Relaxed structures: InGa3Al2N6

Biaxial strain was applied to InGa3Al2N6 in the (0001) plane. Positive strain is tensile. The atoms and the rest of the lattice relaxed, so that the only stress is the imposed one.

InGa3Al2N6 (R3), -3% biaxial strain in the (0001) plane, relaxed in PBEsol (VASP):
{"group": "R3", "cell": {"a": 5.405, "c": 15.865}, "sites": [["Al", "3a", 0, 0, 0.4968], ["Al", "3a", 0, 0, 0.8351], ["Ga", "9b", 0, 0.3262, 0.6645], ["In", "3a", 0, 0, 0.1651], ["N", "3a", 0, 0, 0.0331], ["N", "3a", 0, 0, 0.3747], ["N", "3a", 0, 0, 0.7145], ["N", "9b", 0.0041, 0.3674, 0.2091]]}

InGa3Al2N6 (R3), -1.5% biaxial strain in the (0001) plane, relaxed in PBEsol (VASP):
{"group": "R3", "cell": {"a": 5.489, "c": 15.734}, "sites": [["Al", "3a", 0, 0, 0.4972], ["Al", "3a", 0, 0, 0.8354], ["Ga", "9b", 0.0013, 0.327, 0.6652], ["In", "3a", 0, 0, 0.1669], ["N", "3a", 0, 0, 0.033], ["N", "3a", 0, 0, 0.3736], ["N", "3a", 0, 0, 0.7136], ["N", "9b", 0.004, 0.368, 0.2082]]}

InGa3Al2N6 (R3), +1.5% biaxial strain in the (0001) plane, relaxed in PBEsol (VASP):
{"group": "R3", "cell": {"a": 5.656, "c": 15.468}, "sites": [["Al", "3a", 0, 0, 0.1637], ["Al", "3a", 0, 0, 0.5022], ["Ga", "9b", 0.0088, 0.3387, 0.0002], ["In", "3a", 0, 0, 0.8298], ["N", "3a", 0, 0, 0.2879], ["N", "3a", 0, 0, 0.6283], ["N", "3a", 0, 0, 0.9673], ["N", "9b", 0.0352, 0.3372, 0.1267]]}

InGa3Al2N6 (R3), +3% biaxial strain in the (0001) plane, relaxed in PBEsol (VASP):
{"group": "R3", "cell": {"a": 5.739, "c": 15.331}, "sites": [["Al", "3a", 0, 0, 0.4981], ["Al", "3a", 0, 0, 0.8369], ["Ga", "9b", 0.0043, 0.3282, 0.667], ["In", "3a", 0, 0, 0.1717], ["N", "3a", 0, 0, 0.0324], ["N", "3a", 0, 0, 0.3708], ["N", "3a", 0, 0, 0.7115], ["N", "9b", 0.0039, 0.3687, 0.2059]]}

InGa3Al2N6 (R3), +3% biaxial strain in the (0001) plane, other dimensions held, relaxed in PBEsol (VASP):
{"group": "R3", "cell": {"a": 5.739, "c": 15.601}, "sites": [["Al", "3a", 0, 0, 0.4982], ["Al", "3a", 0, 0, 0.8363], ["Ga", "9b", 0.0039, 0.3284, 0.6664], ["In", "3a", 0, 0, 0.1702], ["N", "3a", 0, 0, 0.0327], ["N", "3a", 0, 0, 0.3719], ["N", "3a", 0, 0, 0.7118], ["N", "9b", 0.0036, 0.3681, 0.2065]]}
